Monoclinic BeCdHgTe3 from first principles

The starting structure is that of CdTe (F-43m), with 1/3 of the Cd replaced by Be and 1/3 of the Cd replaced by Hg in one ordered arrangement.

Method
Structure relaxed by r2SCAN in our DFT code. Also run on that structure: the hybrid HSE06 (our DFT code).

Computing times, on virtual CPUs of a shared AMD EPYC server
Method | k-points | One run
r2SCAN (our DFT code) | 6×6×5 | 1.7 min on 1 CPU
r2SCAN (VASP) | 6×6×5 | not given
rSCAN (VASP) | 6×6×5 | not given
TM (VASP) | 6×6×5 | not given
HSE06 (our DFT code) | 4×4×3 | 90 s on 1 CPU
HISS (our DFT code) | 4×4×3 | 92 s on 1 CPU
One run is the wall time to compute the 6-atom cell from scratch, at fixed geometry with those k-points, plus any analysis of its bands, orbitals and charges, which differs between methods.

Spin-orbit coupling is left out of the properties listed below, though the crystal holds Hg and Te. For the thermal conductivity, force constants were fitted to randomly displaced supercells, with k-meshes of their own, for the phonons' Boltzmann equation with three-phonon, four-phonon and isotope scattering. The crystal is perfect, ordered and at its 0 K volume, and conduction and scattering by electrons are left out. With r2SCAN or PBEsol, half of about 90 measured crystals came within a fifth and nine in ten within a factor of 2, not counting the softest and most anharmonic, for which no value is given. A random alloy can conduct several times less than an ordered one, and tens of times less if its masses differ widely. A learned potential lacks long-range dipole forces, and is typically 10 to 25% from DFT.

Structure
The crystal is monoclinic (Cm). Its primitive cell in JSON:
{"lattice_angstrom": [[7.3244, -2.1913, -0.054], [7.3244, 2.1913, -0.054], [-2.7051, 0.0, 5.7278]], "species": ["Be", "Cd", "Te", "Te", "Te", "Hg"], "fractional": [[0.3328, 0.3328, 0.3294], [0.994, 0.994, 0.9934], [0.4848, 0.4848, 0.2623], [0.8339, 0.8339, 0.5357], [0.1806, 0.1806, 0.9593], [0.6738, 0.6738, 0.67]]}

Properties
Band gap (eV): r2SCAN gives 1.10, HSE06 gives 1.48
Formation energy (eV/atom): r2SCAN gives −0.378
Volume per atom (Å³): r2SCAN gives 30.54
Mean lattice thermal conductivity at 300 K (W/(m K)): r2SCAN gives 1.94

In r2SCAN the gap is direct; the valence edge is mainly Te p. The machine-learned potential PET-OMAD-S+D3(BJ) disagrees on the formation energy, giving −0.183 eV/atom. LDA in the program GPAW disagrees on the band gap, giving 0.54 eV.

Stability
At 0 K, r2SCAN finds no imaginary vibration at the zone centre.